Relaxed structures: WMo

In WMo, every W atom was replaced by Ti or Ta. Each began in the structure of WMo, and the atoms and the lattice relaxed within its symmetry.

TaMo (Pm-3m), held on the lattice of WMo, relaxed in LDA (GPAW):
{"group": "Pm-3m", "cell": {"a": 3.118}, "sites": [["Mo", "1a", 0, 0, 0], ["Ta", "1b", 0.5, 0.5, 0.5]]}

TaMo (Pm-3m), held on the lattice of WMo, relaxed in r2SCAN (GPAW):
{"group": "Pm-3m", "cell": {"a": 3.163}, "sites": [["Mo", "1a", 0, 0, 0], ["Ta", "1b", 0.5, 0.5, 0.5]]}
